Crystal record: SbNO2Cl6 (Cmmm)

SbNO2Cl6 was built from SbNO2F6 (Cmmm) by replacing F by Cl.

How was it computed?
We optimised the atoms and lattice with plane-wave r2SCAN+D3(BJ) in our DFT code, keeping the symmetry. For comparison we relaxed it with the hybrid HSE06+D3(BJ) (our DFT code) and rVV10 (our DFT code).

Computing times, on virtual CPUs of a shared AMD EPYC server
Method | k-points | One run
r2SCAN+D3(BJ) (our DFT code) | 6×6×5 | 65 s on 1 CPU
rVV10 (our DFT code) | 6×6×5 | 42 s on 1 CPU
r2SCAN+D3(BJ)-ATM (our DFT code) | 6×6×5 | 41 s on 1 CPU
HSE03 (our DFT code) | 3×3×3 | 53 s on 1 CPU
HSE06+D3(BJ) (our DFT code) | 6×6×5 | 96 s on 6 CPUs
HSE06+D3(BJ) (VASP) | 3×3×3 | not given
One run is the wall time to compute the 10-atom cell from scratch, at fixed geometry with those k-points, plus any analysis of its bands, orbitals and charges, which differs between methods.

A machine-learned potential finds that this structure, once disturbed, distorts and gains at least 51 meV per atom. Spin-orbit coupling is left out of the properties listed below, though the crystal holds Sb. HSE06+D3(BJ) (our DFT code): In tests on layered crystals, this functional made a layer's own lattice about 1% too small, and put the layers about 3% too close.

What does the calculation predict?
Band gap (eV): r2SCAN+D3(BJ) gives 0.97, HSE06+D3(BJ) gives 2.26, rVV10 gives 0.50
Formation energy (eV/atom): r2SCAN+D3(BJ) gives −0.559, HSE06+D3(BJ) gives −0.481, rVV10 gives −0.526
Volume per atom (Å³): r2SCAN+D3(BJ) gives 24.00, HSE06+D3(BJ) gives 24.06, rVV10 gives 23.98
Highest TO phonon at Γ (cm⁻¹): r2SCAN+D3(BJ) gives 2404, HSE06+D3(BJ) gives 2487, rVV10 gives 2252

In r2SCAN+D3(BJ) the gap is nearly direct; the valence edge is mainly Cl p; the conduction edge is mainly O p and N p.

What is known of its stability?
At 0 K, r2SCAN+D3(BJ) finds it unstable, with imaginary vibration at the zone centre (down to 37i cm⁻¹).

Where are the atoms?
The crystal is orthorhombic (Cmmm). Its primitive cell in POSCAR format:
SbNO2Cl6
1.0
4.4904 -3.9481 0
4.4904 3.9481 0
0 0 6.7678
N O Cl Sb
1 2 6 1
Direct
0.5 0.5 0.5
0.6418 0.3582 0.5
0.3582 0.6418 0.5
0.7003 0.2997 0
0.2997 0.7003 0
0.1853 0.1853 0.2545
0.8147 0.8147 0.7455
0.8147 0.8147 0.2545
0.1853 0.1853 0.7455
0 0 0